Relaxed structures: VPt3

A uniaxial stress strained VPt3 along [110]. Positive strain is tensile. The atoms and the rest of the lattice relaxed, so that the only stress is the imposed one.

VPt3 (I4/mmm), spin-polarized, relaxed in SOGGA11 (VASP):
{"group": "I4/mmm", "cell": {"a": 3.876, "c": 7.846}, "sites": [["Pt", "2b", 0, 0, 0.5], ["Pt", "4d", 0, 0.5, 0.25], ["V", "2a", 0, 0, 0]]}

VPt3 (I4/mmm), spin-polarized, relaxed in r2SCAN+D3(BJ) (our DFT code):
{"group": "I4/mmm", "cell": {"a": 3.842, "c": 7.864}, "sites": [["Pt", "2b", 0, 0, 0.5], ["Pt", "4d", 0, 0.5, 0.25], ["V", "2a", 0, 0, 0]]}

VPt3 (I4/mmm), spin-polarized, relaxed in HSEsol (our DFT code):
{"group": "I4/mmm", "cell": {"a": 3.843, "c": 7.819}, "sites": [["Pt", "2b", 0, 0, 0.5], ["Pt", "4d", 0, 0.5, 0.25], ["V", "2a", 0, 0, 0]]}

VPt3 (I4/mmm), -0.75% uniaxial strain along [110], spin-polarized, relaxed in r2SCAN (our DFT code):
{"group": "Fmmm", "cell": {"a": 5.419, "b": 5.461, "c": 7.933}, "sites": [["Pt", "4b", 0, 0, 0.5], ["Pt", "8f", 0.25, 0.25, 0.25], ["V", "4a", 0, 0, 0]]}

VPt3 (I4/mmm), -0.75% uniaxial strain along [110], spin-polarized, relaxed in PBEsol (our DFT code):
{"group": "Fmmm", "cell": {"a": 5.391, "b": 5.432, "c": 7.847}, "sites": [["Pt", "4b", 0, 0, 0.5], ["Pt", "8f", 0.25, 0.25, 0.25], ["V", "4a", 0, 0, 0]]}

VPt3 (I4/mmm), -0.75% uniaxial strain along [110], spin-polarized, relaxed in SOGGA11 (VASP):
{"group": "Fmmm", "cell": {"a": 5.441, "b": 5.483, "c": 7.879}, "sites": [["Pt", "4b", 0, 0, 0.5], ["Pt", "8f", 0.25, 0.25, 0.25], ["V", "4a", 0, 0, 0]]}

VPt3 (I4/mmm), -0.75% uniaxial strain along [110], spin-polarized, relaxed in r2SCAN+D3(BJ) (our DFT code):
{"group": "Fmmm", "cell": {"a": 5.392, "b": 5.434, "c": 7.893}, "sites": [["Pt", "4b", 0, 0, 0.5], ["Pt", "8f", 0.25, 0.25, 0.25], ["V", "4a", 0, 0, 0]]}

VPt3 (I4/mmm), -0.75% uniaxial strain along [110], spin-polarized, relaxed in HSE06 (our DFT code):
{"group": "Fmmm", "cell": {"a": 5.446, "b": 5.488, "c": 7.926}, "sites": [["Pt", "4b", 0, 0, 0.5], ["Pt", "8f", 0.25, 0.25, 0.25], ["V", "4a", 0, 0, 0]]}

VPt3 (I4/mmm), +0.75% uniaxial strain along [110], spin-polarized, relaxed in r2SCAN (our DFT code):
{"group": "Fmmm", "cell": {"a": 5.459, "b": 5.501, "c": 7.875}, "sites": [["Pt", "4b", 0, 0, 0.5], ["Pt", "8f", 0.25, 0.25, 0.25], ["V", "4a", 0, 0, 0]]}

VPt3 (I4/mmm), +0.75% uniaxial strain along [110], spin-polarized, relaxed in PBEsol (our DFT code):
{"group": "Fmmm", "cell": {"a": 5.433, "b": 5.473, "c": 7.776}, "sites": [["Pt", "4b", 0, 0, 0.5], ["Pt", "8f", 0.25, 0.25, 0.25], ["V", "4a", 0, 0, 0]]}

VPt3 (I4/mmm), +0.75% uniaxial strain along [110], spin-polarized, relaxed in SOGGA11 (VASP):
{"group": "Fmmm", "cell": {"a": 5.48, "b": 5.523, "c": 7.814}, "sites": [["Pt", "4b", 0, 0, 0.5], ["Pt", "8f", 0.25, 0.25, 0.25], ["V", "4a", 0, 0, 0]]}

VPt3 (I4/mmm), +0.75% uniaxial strain along [110], spin-polarized, relaxed in r2SCAN+D3(BJ) (our DFT code):
{"group": "Fmmm", "cell": {"a": 5.432, "b": 5.473, "c": 7.835}, "sites": [["Pt", "4b", 0, 0, 0.5], ["Pt", "8f", 0.25, 0.25, 0.25], ["V", "4a", 0, 0, 0]]}

VPt3 (I4/mmm), +0.75% uniaxial strain along [110], spin-polarized, relaxed in HSE06 (our DFT code):
{"group": "Fmmm", "cell": {"a": 5.487, "b": 5.528, "c": 7.865}, "sites": [["Pt", "4b", 0, 0, 0.5], ["Pt", "8f", 0.25, 0.25, 0.25], ["V", "4a", 0, 0, 0]]}

VPt3 (I4/mmm), +1.5% uniaxial strain along [110], spin-polarized, relaxed in r2SCAN (our DFT code):
{"group": "Fmmm", "cell": {"a": 5.458, "b": 5.542, "c": 7.846}, "sites": [["Pt", "4b", 0, 0, 0.5], ["Pt", "8f", 0.25, 0.25, 0.25], ["V", "4a", 0, 0, 0]]}

VPt3 (I4/mmm), +1.5% uniaxial strain along [110], spin-polarized, relaxed in PBEsol (our DFT code):
{"group": "Fmmm", "cell": {"a": 5.433, "b": 5.514, "c": 7.741}, "sites": [["Pt", "4b", 0, 0, 0.5], ["Pt", "8f", 0.25, 0.25, 0.25], ["V", "4a", 0, 0, 0]]}

VPt3 (I4/mmm), +1.5% uniaxial strain along [110], spin-polarized, relaxed in SOGGA11 (VASP):
{"group": "Fmmm", "cell": {"a": 5.478, "b": 5.564, "c": 7.782}, "sites": [["Pt", "4b", 0, 0, 0.5], ["Pt", "8f", 0.25, 0.25, 0.25], ["V", "4a", 0, 0, 0]]}

VPt3 (I4/mmm), +1.5% uniaxial strain along [110], spin-polarized, relaxed in r2SCAN+D3(BJ) (our DFT code):
{"group": "Fmmm", "cell": {"a": 5.431, "b": 5.514, "c": 7.805}, "sites": [["Pt", "4b", 0, 0, 0.5], ["Pt", "8f", 0.25, 0.25, 0.25], ["V", "4a", 0, 0, 0]]}

VPt3 (I4/mmm), +1.5% uniaxial strain along [110], spin-polarized, relaxed in HSE06 (our DFT code):
{"group": "Fmmm", "cell": {"a": 5.487, "b": 5.57, "c": 7.834}, "sites": [["Pt", "4b", 0, 0, 0.5], ["Pt", "8f", 0.25, 0.25, 0.25], ["V", "4a", 0, 0, 0]]}

VPt3 (I4/mmm), +1.5% uniaxial strain along [110], spin-polarized, relaxed in HSEsol (our DFT code):
{"group": "Fmmm", "cell": {"a": 5.435, "b": 5.517, "c": 7.761}, "sites": [["Pt", "4b", 0, 0, 0.5], ["Pt", "8f", 0.25, 0.25, 0.25], ["V", "4a", 0, 0, 0]]}

VPt3 (I4/mmm), +1.5% uniaxial strain along [110], other dimensions held, spin-polarized, relaxed in r2SCAN (our DFT code):
{"group": "Fmmm", "cell": {"a": 5.46, "b": 5.542, "c": 7.904}, "sites": [["Pt", "4b", 0, 0, 0.5], ["Pt", "8f", 0.25, 0.25, 0.25], ["V", "4a", 0, 0, 0]]}

VPt3 (I4/mmm), +1.5% uniaxial strain along [110], other dimensions held, spin-polarized, relaxed in PBEsol (our DFT code):
{"group": "Fmmm", "cell": {"a": 5.432, "b": 5.514, "c": 7.812}, "sites": [["Pt", "4b", 0, 0, 0.5], ["Pt", "8f", 0.25, 0.25, 0.25], ["V", "4a", 0, 0, 0]]}

VPt3 (I4/mmm), +1.5% uniaxial strain along [110], other dimensions held, spin-polarized, relaxed in SOGGA11 (VASP):
{"group": "Fmmm", "cell": {"a": 5.482, "b": 5.564, "c": 7.846}, "sites": [["Pt", "4b", 0, 0, 0.5], ["Pt", "8f", 0.25, 0.25, 0.25], ["V", "4a", 0, 0, 0]]}

VPt3 (I4/mmm), +1.5% uniaxial strain along [110], other dimensions held, spin-polarized, relaxed in r2SCAN+D3(BJ) (our DFT code):
{"group": "Fmmm", "cell": {"a": 5.433, "b": 5.514, "c": 7.864}, "sites": [["Pt", "4b", 0, 0, 0.5], ["Pt", "8f", 0.25, 0.25, 0.25], ["V", "4a", 0, 0, 0]]}

VPt3 (I4/mmm), +1.5% uniaxial strain along [110], other dimensions held, spin-polarized, relaxed in HSE06 (our DFT code):
{"group": "Fmmm", "cell": {"a": 5.487, "b": 5.57, "c": 7.896}, "sites": [["Pt", "4b", 0, 0, 0.5], ["Pt", "8f", 0.25, 0.25, 0.25], ["V", "4a", 0, 0, 0]]}
